Relaxed structures: MnPt2Al4

In MnPt2Al4, every Pt atom was replaced by Ni, Pd or Ir. Each began in the structure of MnPt2Al4, and the atoms and the lattice relaxed within its symmetry.

MnPt2Al4 (R-3m), spin-polarized, relaxed in SOGGA (VASP):
{"group": "R-3m", "cell": {"a": 4.205, "c": 20.215}, "sites": [["Al", "6c", 0, 0, 0.1283], ["Al", "6c", 0, 0, 0.3817], ["Mn", "3a", 0, 0, 0], ["Pt", "6c", 0, 0, 0.2532]]}

MnPt2Al4 (R-3m), spin-polarized, relaxed in LDA (Quantum ESPRESSO):
{"group": "R-3m", "cell": {"a": 4.171, "c": 20.111}, "sites": [["Al", "6c", 0, 0, 0.1278], ["Al", "6c", 0, 0, 0.3803], ["Mn", "3a", 0, 0, 0], ["Pt", "6c", 0, 0, 0.2527]]}

MnPt2Al4 (R-3m), spin-polarized, relaxed in r2SCAN+rVV10 (VASP) (doubtful):
{"group": "R-3m", "cell": {"a": 4.257, "c": 20.47}, "sites": [["Al", "6c", 0, 0, 0.1302], ["Al", "6c", 0, 0, 0.3854], ["Mn", "3a", 0, 0, 0], ["Pt", "6c", 0, 0, 0.2534]]}

MnPd2Al4 (R-3m), spin-polarized, relaxed in r2SCAN+rVV10 (VASP) (doubtful):
{"group": "R-3m", "cell": {"a": 4.259, "c": 20.376}, "sites": [["Al", "6c", 0, 0, 0.1298], ["Al", "6c", 0, 0, 0.3853], ["Mn", "3a", 0, 0, 0], ["Pd", "6c", 0, 0, 0.2538]]}

MnIr2Al4 (R-3m), spin-polarized, relaxed in SOGGA (VASP):
{"group": "R-3m", "cell": {"a": 4.207, "c": 20.024}, "sites": [["Al", "6c", 0, 0, 0.1313], ["Al", "6c", 0, 0, 0.388], ["Ir", "6c", 0, 0, 0.2569], ["Mn", "3a", 0, 0, 0]]}

MnIr2Al4 (R-3m), spin-polarized, relaxed in LDA (Quantum ESPRESSO):
{"group": "R-3m", "cell": {"a": 4.175, "c": 19.917}, "sites": [["Al", "6c", 0, 0, 0.1308], ["Al", "6c", 0, 0, 0.3865], ["Ir", "6c", 0, 0, 0.2563], ["Mn", "3a", 0, 0, 0]]}

MnIr2Al4 (R-3m), spin-polarized, relaxed in r2SCAN+rVV10 (VASP):
{"group": "R-3m", "cell": {"a": 4.224, "c": 20.156}, "sites": [["Al", "6c", 0, 0, 0.1319], ["Al", "6c", 0, 0, 0.389], ["Ir", "6c", 0, 0, 0.2564], ["Mn", "3a", 0, 0, 0]]}

MnNi2Al4 (R-3m), held on the lattice of MnPt2Al4, spin-polarized, relaxed in PBEsol (VASP) (doubtful):
{"group": "R-3m", "cell": {"a": 4.212, "c": 20.27}, "sites": [["Al", "6c", 0, 0, 0.1287], ["Al", "6c", 0, 0, 0.3819], ["Mn", "3a", 0, 0, 0], ["Ni", "6c", 0, 0, 0.2547]]}

MnNi2Al4 (R-3m), held on the lattice of MnPt2Al4, spin-polarized, relaxed in r2SCAN+rVV10 (VASP) (doubtful):
{"group": "R-3m", "cell": {"a": 4.257, "c": 20.473}, "sites": [["Al", "6c", 0, 0, 0.1308], ["Al", "6c", 0, 0, 0.3854], ["Mn", "3a", 0, 0, 0], ["Ni", "6c", 0, 0, 0.255]]}
